Relaxed structures: Ag5NiSn2

In Ag5NiSn2, a fraction x of the Ni atoms was replaced by Pd. Every composition used one cell of 16 atoms with 2 of these sites, and the atoms and the lattice relaxed.

Ag5NiSn2 (Pmm2), relaxed in LDA (SIESTA):
{"group": "Pmm2", "cell": {"a": 4.576, "b": 5.674, "c": 5.115}, "sites": [["Ag", "1c", 0.5, 0, 0.6781], ["Ag", "2g", 0, 0.2579, 0.8465], ["Ag", "2h", 0.5, 0.2552, 0.1556], ["Ni", "1b", 0, 0.5, 0.3493], ["Sn", "1a", 0, 0, 0.3374], ["Sn", "1d", 0.5, 0.5, 0.6311]]}

Ag10NiPdSn4 (Fmm2), relaxed in r2SCAN (VASP):
{"group": "Fmm2", "cell": {"a": 9.423, "b": 11.649, "c": 10.502}, "sites": [["Ag", "8b", 0.25, 0.25, 0.4139], ["Ag", "8c", 0, 0.1211, 0.327], ["Ag", "8c", 0, 0.123, 0.8269], ["Ag", "16e", 0.248, 0.123, 0.1728], ["Ni", "4a", 0, 0, 0.0685], ["Pd", "4a", 0, 0, 0.574], ["Sn", "8c", 0, 0.2458, 0.0829], ["Sn", "8d", 0.2446, 0, 0.9324]]}

Ag10NiPdSn4 (Fmm2), relaxed in LDA (SIESTA):
{"group": "Fmm2", "cell": {"a": 9.236, "b": 11.392, "c": 10.256}, "sites": [["Ag", "8b", 0.25, 0.25, 0.4118], ["Ag", "8c", 0, 0.1212, 0.3265], ["Ag", "8c", 0, 0.1232, 0.8267], ["Ag", "16e", 0.248, 0.1235, 0.1728], ["Ni", "4a", 0, 0, 0.0769], ["Pd", "4a", 0, 0, 0.5774], ["Sn", "8c", 0, 0.2464, 0.0805], ["Sn", "8d", 0.2441, 0, 0.9317]]}

Ag5PdSn2 (Pmm2), relaxed in PBEsol (VASP):
{"group": "Pmm2", "cell": {"a": 4.695, "b": 5.797, "c": 5.187}, "sites": [["Ag", "1c", 0.5, 0, 0.6705], ["Ag", "2g", 0, 0.2541, 0.8455], ["Ag", "2h", 0.5, 0.2512, 0.1548], ["Pd", "1b", 0, 0.5, 0.3479], ["Sn", "1a", 0, 0, 0.3369], ["Sn", "1d", 0.5, 0.5, 0.6442]]}
